Crystal record: PdAu3Zn4 (P4/mmm)

This crystal was built from NiAu3Zn4 (P4/mmm) by replacing Ni by Pd.

The geometry is from r2SCAN (our DFT code, 500 eV cutoff) under symmetry constraints. Values from the hybrid HSE06 (our DFT code), the machine-learned potential MACE-MPA-0 and SCAN+rVV10 (VASP) follow a separate relaxation.

Computing times, on virtual CPUs of a shared AMD EPYC server
Method | k-points | One run
r2SCAN (our DFT code) | 11×11×3 | 45 s on 1 CPU
SCAN+rVV10 (VASP) | 11×11×3 | not given
r2SCAN+rVV10 (our DFT code) | 11×11×3 | 64 s on 1 CPU
HSE06 (our DFT code) | 9×9×3 | 30 s on 6 CPUs
MACE-MPA-0 | n/a | under 1 s on 1 CPU
One run is the wall time to compute the 8-atom cell from scratch, at fixed geometry with those k-points, plus any analysis of its bands, orbitals and charges, which differs between methods.

HSE06 tends to make a metal's bands too wide and its moments too large, so a GGA is often nearer to measurement. SCAN+rVV10 is the meta-GGA SCAN with nonlocal correlation for dispersion forces. The density of states is a broadened average over interpolated bands, and can be 20% or more from the value at the Fermi level itself.

The crystal is tetragonal, P4/mmm (No. 123), with a = 3.104 Å, c = 12.623 Å. Its sites are Pd 1a (0, 0, 0); Zn 2h (1/2, 1/2, 0.1148), 2h (1/2, 1/2, 0.3709); Au 1b (0, 0, 1/2), 2g (0, 0, 0.2425).

Property | r2SCAN | HSE06 | MACE-MPA-0 | SCAN+rVV10
Formation energy (eV/atom) | −0.312 | −0.372 | −0.299 | −0.344
Volume per atom (Å³) | 15.21 | 15.48 | 15.74 | 14.71
Bulk modulus (GPa) | n/a | n/a | 118 | n/a
Density of states at E_F (states/eV per atom) | 0.26 | 0.23 | n/a | 0.24
Highest phonon at Γ (cm⁻¹) | 177 | 178 | 154 | n/a

It has no band gap in r2SCAN. It has none in HSE06 either.

At 0 K, r2SCAN finds no imaginary vibration at the zone centre.